Relaxed structures: SiC

A uniaxial stress strained SiC along [1-100]. Positive strain is tensile. The atoms and the rest of the lattice relaxed, so that the only stress is the imposed one.

SiC (P63mc), -3% uniaxial strain along [1-100], relaxed in r2SCAN (our DFT code):
{"group": "Cmc2_1", "cell": {"a": 3.101, "b": 5.173, "c": 20.175}, "sites": [["C", "4a", 0, 0.0001, 0.4063], ["C", "4a", 0, 0.3205, 0.1561], ["C", "4a", 0, 0.3396, 0.7814], ["C", "4a", 0, 0.3397, 0.5312], ["Si", "4a", 0, 0.0027, 0.4997], ["Si", "4a", 0, 0.3235, 0.2497], ["Si", "4a", 0, 0.3369, 0.8748], ["Si", "4a", 0, 0.3424, 0.6246]]}

SiC (P63mc), -3% uniaxial strain along [1-100], relaxed in PBEsol (our DFT code):
{"group": "Cmc2_1", "cell": {"a": 3.103, "b": 5.174, "c": 20.182}, "sites": [["C", "4a", 0, 0.0001, 0.4063], ["C", "4a", 0, 0.3197, 0.1561], ["C", "4a", 0, 0.34, 0.7814], ["C", "4a", 0, 0.3401, 0.5313], ["Si", "4a", 0, 0.0028, 0.4997], ["Si", "4a", 0, 0.3228, 0.2497], ["Si", "4a", 0, 0.3372, 0.8748], ["Si", "4a", 0, 0.3429, 0.6246]]}

SiC (P63mc), -3% uniaxial strain along [1-100], relaxed in LDA (GPAW):
{"group": "Cmc2_1", "cell": {"a": 3.088, "b": 5.148, "c": 20.085}, "sites": [["C", "4a", 0, 0.0001, 0.4063], ["C", "4a", 0, 0.3196, 0.1561], ["C", "4a", 0, 0.3401, 0.7815], ["C", "4a", 0, 0.3402, 0.5313], ["Si", "4a", 0, 0.0028, 0.4997], ["Si", "4a", 0, 0.3226, 0.2497], ["Si", "4a", 0, 0.3373, 0.8748], ["Si", "4a", 0, 0.343, 0.6246]]}

SiC (P63mc), -3% uniaxial strain along [1-100], relaxed in r2SCAN+D3(BJ)-ATM (our DFT code):
{"group": "Cmc2_1", "cell": {"a": 3.094, "b": 5.161, "c": 20.127}, "sites": [["C", "4a", 0, 0.0001, 0.4063], ["C", "4a", 0, 0.3203, 0.1561], ["C", "4a", 0, 0.3397, 0.7814], ["C", "4a", 0, 0.3398, 0.5312], ["Si", "4a", 0, 0.0028, 0.4997], ["Si", "4a", 0, 0.3233, 0.2497], ["Si", "4a", 0, 0.3369, 0.8748], ["Si", "4a", 0, 0.3425, 0.6246]]}

SiC (P63mc), -1.5% uniaxial strain along [1-100], relaxed in r2SCAN (our DFT code):
{"group": "Cmc2_1", "cell": {"a": 3.089, "b": 5.253, "c": 20.157}, "sites": [["C", "4a", 0, 0, 0.4062], ["C", "4a", 0, 0.3274, 0.156], ["C", "4a", 0, 0.3362, 0.7814], ["C", "4a", 0, 0.3363, 0.5312], ["Si", "4a", 0, 0.0013, 0.4998], ["Si", "4a", 0, 0.3288, 0.2498], ["Si", "4a", 0, 0.3349, 0.8749], ["Si", "4a", 0, 0.3376, 0.6247]]}

SiC (P63mc), -1.5% uniaxial strain along [1-100], relaxed in PBEsol (our DFT code):
{"group": "Cmc2_1", "cell": {"a": 3.09, "b": 5.254, "c": 20.161}, "sites": [["C", "4a", 0, 0.0001, 0.4062], ["C", "4a", 0, 0.327, 0.156], ["C", "4a", 0, 0.3364, 0.7814], ["C", "4a", 0, 0.3365, 0.5312], ["Si", "4a", 0, 0.0013, 0.4998], ["Si", "4a", 0, 0.3284, 0.2498], ["Si", "4a", 0, 0.3351, 0.8749], ["Si", "4a", 0, 0.3378, 0.6247]]}

SiC (P63mc), -1.5% uniaxial strain along [1-100], relaxed in LDA (GPAW):
{"group": "Cmc2_1", "cell": {"a": 3.075, "b": 5.228, "c": 20.064}, "sites": [["C", "4a", 0, 0, 0.4062], ["C", "4a", 0, 0.3269, 0.156], ["C", "4a", 0, 0.3365, 0.7814], ["C", "4a", 0, 0.3365, 0.5312], ["Si", "4a", 0, 0.0013, 0.4998], ["Si", "4a", 0, 0.3283, 0.2498], ["Si", "4a", 0, 0.3351, 0.8749], ["Si", "4a", 0, 0.3378, 0.6247]]}

SiC (P63mc), -1.5% uniaxial strain along [1-100], relaxed in r2SCAN+D3(BJ)-ATM (our DFT code):
{"group": "Cmc2_1", "cell": {"a": 3.082, "b": 5.24, "c": 20.109}, "sites": [["C", "4a", 0, 0, 0.4062], ["C", "4a", 0, 0.3273, 0.156], ["C", "4a", 0, 0.3363, 0.7814], ["C", "4a", 0, 0.3363, 0.5312], ["Si", "4a", 0, 0.0013, 0.4998], ["Si", "4a", 0, 0.3287, 0.2498], ["Si", "4a", 0, 0.335, 0.8749], ["Si", "4a", 0, 0.3376, 0.6247]]}

SiC (P63mc), +1.5% uniaxial strain along [1-100], relaxed in r2SCAN (our DFT code):
{"group": "Cmc2_1", "cell": {"a": 3.07, "b": 5.413, "c": 20.114}, "sites": [["C", "4a", 0, 0, 0.4061], ["C", "4a", 0, 0.3308, 0.031], ["C", "4a", 0, 0.3308, 0.2812], ["C", "4a", 0, 0.3385, 0.6558], ["Si", "4a", 0, 0.0012, 0.5], ["Si", "4a", 0, 0.3296, 0.1249], ["Si", "4a", 0, 0.332, 0.3751], ["Si", "4a", 0, 0.3372, 0.75]]}

SiC (P63mc), +1.5% uniaxial strain along [1-100], relaxed in PBEsol (our DFT code):
{"group": "Cmc2_1", "cell": {"a": 3.07, "b": 5.414, "c": 20.111}, "sites": [["C", "4a", 0, 0.0001, 0.4061], ["C", "4a", 0, 0.3306, 0.031], ["C", "4a", 0, 0.3307, 0.2812], ["C", "4a", 0, 0.3389, 0.6558], ["Si", "4a", 0, 0.0012, 0.5], ["Si", "4a", 0, 0.3294, 0.1249], ["Si", "4a", 0, 0.3319, 0.3751], ["Si", "4a", 0, 0.3375, 0.75]]}

SiC (P63mc), +1.5% uniaxial strain along [1-100], relaxed in LDA (GPAW):
{"group": "Cmc2_1", "cell": {"a": 3.054, "b": 5.387, "c": 20.012}, "sites": [["C", "4a", 0, 0, 0.4061], ["C", "4a", 0, 0.3305, 0.031], ["C", "4a", 0, 0.3306, 0.2812], ["C", "4a", 0, 0.3389, 0.6558], ["Si", "4a", 0, 0.0012, 0.5], ["Si", "4a", 0, 0.3294, 0.1249], ["Si", "4a", 0, 0.3318, 0.3751], ["Si", "4a", 0, 0.3376, 0.75]]}

SiC (P63mc), +1.5% uniaxial strain along [1-100], relaxed in r2SCAN+D3(BJ)-ATM (our DFT code):
{"group": "Cmc2_1", "cell": {"a": 3.063, "b": 5.4, "c": 20.065}, "sites": [["C", "4a", 0, 0, 0.4061], ["C", "4a", 0, 0.3307, 0.031], ["C", "4a", 0, 0.3308, 0.2812], ["C", "4a", 0, 0.3386, 0.6558], ["Si", "4a", 0, 0.0012, 0.5], ["Si", "4a", 0, 0.3295, 0.1249], ["Si", "4a", 0, 0.332, 0.3751], ["Si", "4a", 0, 0.3373, 0.75]]}

SiC (P63mc), +3% uniaxial strain along [1-100], relaxed in r2SCAN (our DFT code):
{"group": "Cmc2_1", "cell": {"a": 3.063, "b": 5.493, "c": 20.09}, "sites": [["C", "4a", 0, 0.0001, 0.406], ["C", "4a", 0, 0.3286, 0.0309], ["C", "4a", 0, 0.3287, 0.2812], ["C", "4a", 0, 0.3429, 0.6557], ["Si", "4a", 0, 0.0023, 0.5001], ["Si", "4a", 0, 0.3264, 0.125], ["Si", "4a", 0, 0.331, 0.3752], ["Si", "4a", 0, 0.3404, 0.75]]}

SiC (P63mc), +3% uniaxial strain along [1-100], relaxed in PBEsol (our DFT code):
{"group": "Cmc2_1", "cell": {"a": 3.061, "b": 5.494, "c": 20.083}, "sites": [["C", "4a", 0, 0.0001, 0.406], ["C", "4a", 0, 0.3282, 0.0309], ["C", "4a", 0, 0.3284, 0.2811], ["C", "4a", 0, 0.3436, 0.6557], ["Si", "4a", 0, 0.0023, 0.5001], ["Si", "4a", 0, 0.326, 0.125], ["Si", "4a", 0, 0.3307, 0.3752], ["Si", "4a", 0, 0.3411, 0.7501]]}

SiC (P63mc), +3% uniaxial strain along [1-100], relaxed in LDA (GPAW):
{"group": "Cmc2_1", "cell": {"a": 3.046, "b": 5.466, "c": 19.983}, "sites": [["C", "4a", 0, 0.0001, 0.406], ["C", "4a", 0, 0.3282, 0.0309], ["C", "4a", 0, 0.3283, 0.2811], ["C", "4a", 0, 0.3437, 0.6557], ["Si", "4a", 0, 0.0023, 0.5001], ["Si", "4a", 0, 0.3259, 0.125], ["Si", "4a", 0, 0.3306, 0.3752], ["Si", "4a", 0, 0.3412, 0.7501]]}

SiC (P63mc), +3% uniaxial strain along [1-100], relaxed in r2SCAN+D3(BJ)-ATM (our DFT code):
{"group": "Cmc2_1", "cell": {"a": 3.055, "b": 5.48, "c": 20.041}, "sites": [["C", "4a", 0, 0.0001, 0.406], ["C", "4a", 0, 0.3285, 0.0309], ["C", "4a", 0, 0.3286, 0.2811], ["C", "4a", 0, 0.3431, 0.6557], ["Si", "4a", 0, 0.0023, 0.5001], ["Si", "4a", 0, 0.3262, 0.125], ["Si", "4a", 0, 0.3309, 0.3752], ["Si", "4a", 0, 0.3406, 0.75]]}

SiC (P63mc), +3% uniaxial strain along [1-100], other dimensions held, relaxed in r2SCAN (our DFT code):
{"group": "Cmc2_1", "cell": {"a": 3.079, "b": 5.493, "c": 20.137}, "sites": [["C", "4a", 0, 0.0001, 0.406], ["C", "4a", 0, 0.3294, 0.0309], ["C", "4a", 0, 0.3294, 0.2812], ["C", "4a", 0, 0.3413, 0.6557], ["Si", "4a", 0, 0.0019, 0.5001], ["Si", "4a", 0, 0.3275, 0.1249], ["Si", "4a", 0, 0.3314, 0.3752], ["Si", "4a", 0, 0.3393, 0.75]]}

SiC (P63mc), +3% uniaxial strain along [1-100], other dimensions held, relaxed in PBEsol (our DFT code):
{"group": "Cmc2_1", "cell": {"a": 3.079, "b": 5.494, "c": 20.137}, "sites": [["C", "4a", 0, 0.0001, 0.406], ["C", "4a", 0, 0.3291, 0.0309], ["C", "4a", 0, 0.3292, 0.2811], ["C", "4a", 0, 0.3418, 0.6557], ["Si", "4a", 0, 0.002, 0.5001], ["Si", "4a", 0, 0.3272, 0.125], ["Si", "4a", 0, 0.3312, 0.3752], ["Si", "4a", 0, 0.3397, 0.7501]]}

SiC (P63mc), +3% uniaxial strain along [1-100], other dimensions held, relaxed in LDA (GPAW):
{"group": "Cmc2_1", "cell": {"a": 3.064, "b": 5.466, "c": 20.039}, "sites": [["C", "4a", 0, 0.0001, 0.406], ["C", "4a", 0, 0.3291, 0.0309], ["C", "4a", 0, 0.3292, 0.2811], ["C", "4a", 0, 0.3418, 0.6557], ["Si", "4a", 0, 0.0019, 0.5001], ["Si", "4a", 0, 0.3273, 0.125], ["Si", "4a", 0, 0.3311, 0.3752], ["Si", "4a", 0, 0.3398, 0.7501]]}

SiC (P63mc), +3% uniaxial strain along [1-100], other dimensions held, relaxed in r2SCAN+D3(BJ)-ATM (our DFT code):
{"group": "Cmc2_1", "cell": {"a": 3.072, "b": 5.48, "c": 20.088}, "sites": [["C", "4a", 0, 0.0001, 0.406], ["C", "4a", 0, 0.3293, 0.0309], ["C", "4a", 0, 0.3293, 0.2811], ["C", "4a", 0, 0.3415, 0.6557], ["Si", "4a", 0, 0.002, 0.5001], ["Si", "4a", 0, 0.3274, 0.125], ["Si", "4a", 0, 0.3313, 0.3752], ["Si", "4a", 0, 0.3394, 0.75]]}
